Relaxed structures: ZnH2O2

One point defect at a time was put into a sheet of ZnH2O2: H vacancy; O vacancy. The perfect cell has 35 atoms. Its lattice was held, and the atoms relaxed.

A neutral H vacancy in a sheet of ZnH2O2, 35-atom cell, spin-polarized, relaxed in PBE (VASP):
34
Lattice="8.0915 -2.803 0 -1.6183 8.4089 0 0 0 17.0353" pbc="T T F"
H 4.895 -0.956 6.521
H 3.189 1.843 6.511
H 6.519 1.84 6.511
H 1.58 4.648 6.521
H 4.857 4.725 6.511
H -0.001 7.52 6.521
O 4.861 -0.945 7.49
O 3.232 1.859 7.48
O 6.484 1.87 7.48
O 1.606 4.672 7.49
O 4.848 4.68 7.48
O 0.007 7.485 7.49
O 0 1.869 7.612
Zn -0.002 0.022 8.501
Zn 3.25 -0.003 8.506
Zn 6.493 -0.009 8.501
Zn 1.6 2.791 8.501
Zn 4.855 2.803 8.472
Zn -0.004 5.619 8.506
Zn 3.227 5.596 8.506
O 4.875 0.931 9.524
O 3.223 3.722 9.524
O 6.466 3.757 9.524
O 1.618 6.54 9.547
O 6.447 -1.888 9.577
O 1.648 0.921 9.577
O -0.003 3.77 9.577
H 6.478 -1.873 10.547
H 1.62 0.941 10.547
H 4.882 0.934 10.494
H -0.007 3.735 10.547
H 3.222 3.714 10.494
H 6.46 3.761 10.494
H 1.618 6.54 10.517

A neutral O vacancy in a sheet of ZnH2O2, 35-atom cell, relaxed in PBE (VASP):
34
Lattice="8.0915 -2.803 0 -1.6183 8.4089 0 0 0 17.0353" pbc="T T F"
H 4.944 -0.953 6.485
H 6.52 1.814 6.48
H 3.166 1.856 6.48
H 1.557 4.604 6.485
H 4.879 4.739 6.48
H -0.028 7.562 6.485
O 6.49 1.833 7.45
O 3.197 1.872 7.45
O 4.878 4.704 7.45
O 4.909 -0.95 7.455
O 1.578 4.633 7.455
O -0.014 7.529 7.455
H 0 1.869 7.662
Zn 3.262 0.004 8.474
Zn 6.53 -0.035 8.49
Zn 0.002 0.066 8.49
Zn 1.56 2.771 8.49
Zn 4.855 2.803 8.456
Zn -0.016 5.626 8.474
Zn 3.227 5.583 8.474
O 4.88 0.931 9.49
O 3.221 3.718 9.49
O 6.464 3.761 9.49
O 1.618 6.54 9.484
O 6.458 -1.885 9.553
O 1.64 0.929 9.553
O -0.006 3.759 9.553
H 6.473 -1.883 10.523
H 1.631 0.941 10.523
H 4.848 0.945 10.459
H -0.012 3.745 10.523
H 3.249 3.738 10.459
H 6.467 3.726 10.459
H 1.618 6.54 10.454
